Crystal record: TaNbPt2Si2 (Pmn21)

This crystal was derived from NbPtSi (Pnma) by replacing 50% of the Nb by Ta in an ordered pattern.

The geometry is from r2SCAN (VASP, 450 eV cutoff) under symmetry constraints. Single-point runs followed with the hybrid HSE06 (VASP). Values from PBEsol (VASP) and the machine-learned potential PET-OMat-S follow a separate relaxation.

Computing times, on virtual CPUs of a shared Intel Xeon server
Method | k-points | One run
r2SCAN (VASP) | 5×8×4 | not given
r2SCAN (GPAW) | 5×8×4 | 3.3 min on 8 CPUs
PBEsol (VASP) | 5×8×4 | not given
OFR2 (VASP) | 5×8×4 | not given
HSE06 (VASP) | 6×8×4 | not given
M06-SX (VASP) | 6×8×4 | not given
PET-OMat-S | n/a | under 1 s on 1 CPU
One run is the wall time to compute the 12-atom cell from scratch, at fixed geometry with those k-points, plus any analysis of its bands, orbitals and charges, which differs between methods. HSE06 (VASP) takes its exact exchange from every second k-point along each axis. M06-SX (VASP) takes its exact exchange from every second k-point along each axis.

HSE06 tends to make a metal's bands too wide and its moments too large, so a GGA is often nearer to measurement. The density of states is a broadened average over interpolated bands, and can be 20% or more from the value at the Fermi level itself.

Property | r2SCAN | HSE06 | PBEsol | PET-OMat-S
Formation energy (eV/atom) | −0.809 | n/a | −0.825 | −0.784
Volume per atom (Å³) | 15.15 | n/a | 14.94 | 15.36
Bulk modulus (GPa) | n/a | n/a | n/a | 216
Density of states within 0.4 eV of E_F (states/eV per atom) | 0.50 | 0.39 | 0.55 | n/a

It has no band gap in r2SCAN, and the states at the Fermi level are mainly Pt d, Nb d and Ta d. It has none in HSE06 or M06-SX either.

At 0 K, PET-OMat-S finds no imaginary vibration in a supercell of 48 atoms.

Orthorhombic, Pmn21 (No. 31), with a = 3.812 Å, b = 6.452 Å, c = 7.391 Å
Si 2a (0, 0.020, 0.126), 2a (0, 0.520, 0.374)
Ta 2a (0, 0.776, 0.837)
Nb 2a (0, 0.276, 0.662)
Pt 2a (0, 0.903, 0.433), 2a (0, 0.401, 0.067)